Crystal record: HfTaV2O8 (C2/m)

This crystal was modelled from HfTaNb2O8 (C2/m; itself made from NbO2 by substitution) by replacing Nb by V.

How was it computed?
We optimised the atoms and lattice with plane-wave r2SCAN in VASP, keeping the symmetry. For comparison we relaxed it with PBEsol (VASP) and the machine-learned potential PET-OMat-S.

Computing times, on virtual CPUs of a shared Intel Xeon server
Method | k-points | One run
r2SCAN (VASP) | 6×6×6 | 5.3 min on 8 CPUs
PBEsol (VASP) | 6×6×6 | 3.4 min on 4 CPUs
PET-OMat-S | n/a | under 1 s on 1 CPU
One run is the wall time to compute the 12-atom cell from scratch, at fixed geometry with those k-points, plus any analysis of its bands, orbitals and charges, which differs between methods.

A machine-learned potential finds that this structure, once disturbed, distorts and gains at least 14 meV per atom. r2SCAN often misses the gap of magnetic compounds like this one. The density of states is a broadened average over interpolated bands, and can be 20% or more from the value at the Fermi level itself. The spins were started parallel, and another order may lie lower.

Where are the atoms?
The crystal is monoclinic (C2/m). Its primitive cell in POSCAR format:
HfTaV2O8
1.0
4.6283 -3.1028 -0.0026
4.6283 3.1028 -0.0026
-0.0024 0 4.6301
O V Hf Ta
8 2 1 1
Direct
0.346 0.346 0.7003
0.6405 0.1593 0.2005
0.1545 0.1545 0.3199
0.3595 0.8407 0.7995
0.8455 0.8455 0.6801
0.1593 0.6405 0.2005
0.654 0.654 0.2997
0.8407 0.3595 0.7995
0.5 0 0.5
0 0.5 0.5
0 0 0
0.5 0.5 0

What does the calculation predict?
Formation energy (eV/atom): r2SCAN gives −3.084, PBEsol gives −2.822
Spin moment per atom (μB): r2SCAN gives 0.25, PBEsol gives 0.25
Volume per atom (Å³): r2SCAN gives 11.08, PBEsol gives 10.98, PET-OMat-S gives 11.51
Density of states within 0.4 eV of E_F (states/eV per atom): r2SCAN gives 0.30, PBEsol gives 0.49

It has no band gap in r2SCAN, and the states at the Fermi level are mainly V d. PBEsol+DMFT in the program w2dynamics has no result, as its self-consistent loop didn't settle.

What is known of its stability?
At 0 K, PET-OMat-S finds it unstable, with imaginary vibration at the zone centre (down to 1057i cm⁻¹).